Relaxed structures: LaScO3

In LaScO3, one Sc atom in 8 was replaced by Cd or Hf. All runs used one cell of 40 atoms, in which the atoms and the lattice relaxed.

LaScO3 (Pnma), relaxed in r2SCAN:
{"group": "Pnma", "cell": {"a": 5.796, "b": 8.097, "c": 5.678}, "sites": [["La", "4c", 0.0439, 0.25, 0.4891], ["O", "4c", 0.0321, 0.75, 0.098], ["O", "8d", 0.2041, 0.5521, 0.7043], ["Sc", "4a", 0, 0, 0]]}

LaScO3 (Pnma), relaxed in r2SCAN50:
{"group": "Pnma", "cell": {"a": 5.752, "b": 8.037, "c": 5.637}, "sites": [["La", "4c", 0.0437, 0.25, 0.489], ["O", "4c", 0.0319, 0.75, 0.0966], ["O", "8d", 0.205, 0.5515, 0.7051], ["Sc", "4a", 0, 0, 0]]}

Cd substituting for Sc in LaScO3 (Pnma), 1 in 8, spin-polarized, relaxed in r2SCAN:
{"group": "P-1", "cell": {"a": 8.132, "b": 8.154, "c": 9.923, "alpha": 113.7, "beta": 113.44, "gamma": 91.42}, "sites": [["Cd", "1a", 0, 0, 0], ["La", "2i", 0.0928, 0.1429, 0.7466], ["La", "2i", 0.1082, 0.6548, 0.7516], ["La", "2i", 0.3952, 0.8468, 0.2523], ["La", "2i", 0.4034, 0.3597, 0.249], ["O", "2i", 0.0255, 0.8223, 0.5497], ["O", "2i", 0.0603, 0.5912, 0.2509], ["O", "2i", 0.079, 0.7706, 0.0583], ["O", "2i", 0.1642, 0.2068, 0.262], ["O", "2i", 0.2288, 0.0197, 0.9398], ["O", "2i", 0.2327, 0.5291, 0.5568], ["O", "2i", 0.2707, 0.9749, 0.4495], ["O", "2i", 0.2757, 0.4776, 0.051], ["O", "2i", 0.342, 0.3105, 0.7511], ["O", "2i", 0.427, 0.7245, 0.9493], ["O", "2i", 0.4438, 0.9062, 0.7501], ["O", "2i", 0.4724, 0.6778, 0.4445], ["Sc", "1c", 0, 0.5, 0], ["Sc", "1d", 0.5, 0, 0], ["Sc", "1e", 0.5, 0.5, 0], ["Sc", "2i", 0.2504, 0.252, 0.5027], ["Sc", "2i", 0.251, 0.7493, 0.5006]]}

Cd substituting for Sc in LaScO3 (Pnma), 1 in 8, spin-polarized, relaxed in PBEsol:
{"group": "P-1", "cell": {"a": 8.083, "b": 8.106, "c": 9.853, "alpha": 113.7, "beta": 113.42, "gamma": 91.51}, "sites": [["Cd", "1a", 0, 0, 0], ["La", "2i", 0.0915, 0.1432, 0.7468], ["La", "2i", 0.108, 0.6565, 0.7519], ["La", "2i", 0.3955, 0.8453, 0.2523], ["La", "2i", 0.4049, 0.3593, 0.2489], ["O", "2i", 0.0261, 0.823, 0.5509], ["O", "2i", 0.0586, 0.5909, 0.251], ["O", "2i", 0.0802, 0.771, 0.0599], ["O", "2i", 0.1644, 0.2092, 0.2622], ["O", "2i", 0.2282, 0.0186, 0.9378], ["O", "2i", 0.2336, 0.5297, 0.5582], ["O", "2i", 0.2702, 0.9743, 0.4484], ["O", "2i", 0.2764, 0.4782, 0.0523], ["O", "2i", 0.3415, 0.3088, 0.7511], ["O", "2i", 0.4265, 0.7238, 0.9481], ["O", "2i", 0.4458, 0.9064, 0.75], ["O", "2i", 0.4718, 0.6773, 0.4432], ["Sc", "1c", 0, 0.5, 0], ["Sc", "1d", 0.5, 0, 0], ["Sc", "1e", 0.5, 0.5, 0], ["Sc", "2i", 0.2503, 0.2518, 0.5028], ["Sc", "2i", 0.2509, 0.7493, 0.5005]]}

Cd substituting for Sc in LaScO3 (Pnma), 1 in 8, spin-polarized, relaxed in r2SCAN50:
{"group": "P-1", "cell": {"a": 8.038, "b": 8.074, "c": 9.853, "alpha": 113.43, "beta": 113.22, "gamma": 91.4}, "sites": [["Cd", "1a", 0, 0, 0], ["La", "2i", 0.0918, 0.1418, 0.744], ["La", "2i", 0.1068, 0.6536, 0.7512], ["La", "2i", 0.3957, 0.847, 0.2531], ["La", "2i", 0.4027, 0.3604, 0.25], ["O", "2i", 0.0245, 0.8221, 0.5479], ["O", "2i", 0.0624, 0.5939, 0.2505], ["O", "2i", 0.076, 0.7747, 0.0558], ["O", "2i", 0.1665, 0.2109, 0.2661], ["O", "2i", 0.2231, 0.0188, 0.9418], ["O", "2i", 0.2336, 0.5316, 0.5595], ["O", "2i", 0.2717, 0.9762, 0.4513], ["O", "2i", 0.2744, 0.4801, 0.0508], ["O", "2i", 0.3428, 0.3123, 0.7519], ["O", "2i", 0.4291, 0.7267, 0.9512], ["O", "2i", 0.441, 0.908, 0.7517], ["O", "2i", 0.4715, 0.6781, 0.4448], ["Sc", "1c", 0, 0.5, 0], ["Sc", "1d", 0.5, 0, 0], ["Sc", "1e", 0.5, 0.5, 0], ["Sc", "2i", 0.2511, 0.254, 0.5023], ["Sc", "2i", 0.2516, 0.7499, 0.5017]]}

Hf substituting for Sc in LaScO3 (Pnma), 1 in 8, relaxed in r2SCAN:
{"group": "P-1", "cell": {"a": 8.131, "b": 8.143, "c": 9.904, "alpha": 113.76, "beta": 113.72, "gamma": 91.11}, "sites": [["Hf", "1a", 0, 0, 0], ["La", "2i", 0.0989, 0.6386, 0.7465], ["La", "2i", 0.1082, 0.1579, 0.7479], ["La", "2i", 0.3998, 0.3513, 0.254], ["La", "2i", 0.4078, 0.8554, 0.253], ["O", "2i", 0.0251, 0.3218, 0.5494], ["O", "2i", 0.0578, 0.0902, 0.2465], ["O", "2i", 0.072, 0.2733, 0.0508], ["O", "2i", 0.1587, 0.6886, 0.2494], ["O", "2i", 0.2239, 0.5193, 0.9472], ["O", "2i", 0.2277, 0.0249, 0.55], ["O", "2i", 0.2725, 0.9794, 0.0521], ["O", "2i", 0.2729, 0.475, 0.4494], ["O", "2i", 0.3438, 0.8096, 0.7501], ["O", "2i", 0.4278, 0.2231, 0.9478], ["O", "2i", 0.4355, 0.4066, 0.7487], ["O", "2i", 0.4734, 0.1762, 0.4488], ["Sc", "1c", 0, 0.5, 0], ["Sc", "1d", 0.5, 0, 0], ["Sc", "1e", 0.5, 0.5, 0], ["Sc", "2i", 0.2489, 0.2487, 0.4976], ["Sc", "2i", 0.2508, 0.7504, 0.4998]]}

Hf substituting for Sc in LaScO3 (Pnma), 1 in 8, relaxed in PBEsol:
{"group": "P-1", "cell": {"a": 8.08, "b": 8.094, "c": 9.831, "alpha": 113.73, "beta": 113.7, "gamma": 91.22}, "sites": [["Hf", "1a", 0, 0, 0], ["La", "2i", 0.0974, 0.6391, 0.7464], ["La", "2i", 0.1077, 0.1593, 0.7479], ["La", "2i", 0.4005, 0.35, 0.2541], ["La", "2i", 0.4092, 0.8548, 0.2531], ["O", "2i", 0.0257, 0.3226, 0.5506], ["O", "2i", 0.0557, 0.0899, 0.247], ["O", "2i", 0.073, 0.2746, 0.0524], ["O", "2i", 0.1589, 0.6906, 0.2493], ["O", "2i", 0.2233, 0.5189, 0.946], ["O", "2i", 0.2283, 0.0256, 0.5512], ["O", "2i", 0.2725, 0.4745, 0.4483], ["O", "2i", 0.2737, 0.98, 0.0536], ["O", "2i", 0.3433, 0.8079, 0.75], ["O", "2i", 0.4271, 0.2226, 0.9468], ["O", "2i", 0.4371, 0.4069, 0.7487], ["O", "2i", 0.4728, 0.1755, 0.4476], ["Sc", "1c", 0, 0.5, 0], ["Sc", "1d", 0.5, 0, 0], ["Sc", "1e", 0.5, 0.5, 0], ["Sc", "2i", 0.249, 0.2488, 0.4977], ["Sc", "2i", 0.2508, 0.7505, 0.4997]]}

Hf substituting for Sc in LaScO3 (Pnma), 1 in 8, relaxed in HSE06:
{"group": "P-1", "cell": {"a": 8.114, "b": 8.118, "c": 9.884, "alpha": 113.68, "beta": 113.62, "gamma": 91.24}, "sites": [["Hf", "1a", 0, 0, 0], ["La", "2i", 0.0971, 0.1452, 0.7456], ["La", "2i", 0.1054, 0.6473, 0.7482], ["La", "2i", 0.3971, 0.8451, 0.2536], ["La", "2i", 0.4105, 0.3599, 0.2518], ["O", "2i", 0.0253, 0.826, 0.5503], ["O", "2i", 0.0596, 0.5973, 0.2514], ["O", "2i", 0.0745, 0.778, 0.0499], ["O", "2i", 0.1568, 0.1895, 0.2477], ["O", "2i", 0.2239, 0.026, 0.9501], ["O", "2i", 0.2269, 0.5254, 0.5508], ["O", "2i", 0.275, 0.9761, 0.45], ["O", "2i", 0.2761, 0.4792, 0.053], ["O", "2i", 0.3431, 0.3116, 0.7493], ["O", "2i", 0.4256, 0.7229, 0.9458], ["O", "2i", 0.4413, 0.9096, 0.7512], ["O", "2i", 0.4744, 0.6759, 0.4492], ["Sc", "1c", 0, 0.5, 0], ["Sc", "1d", 0.5, 0, 0], ["Sc", "1e", 0.5, 0.5, 0], ["Sc", "2i", 0.2491, 0.2496, 0.4981], ["Sc", "2i", 0.2507, 0.7515, 0.5011]]}
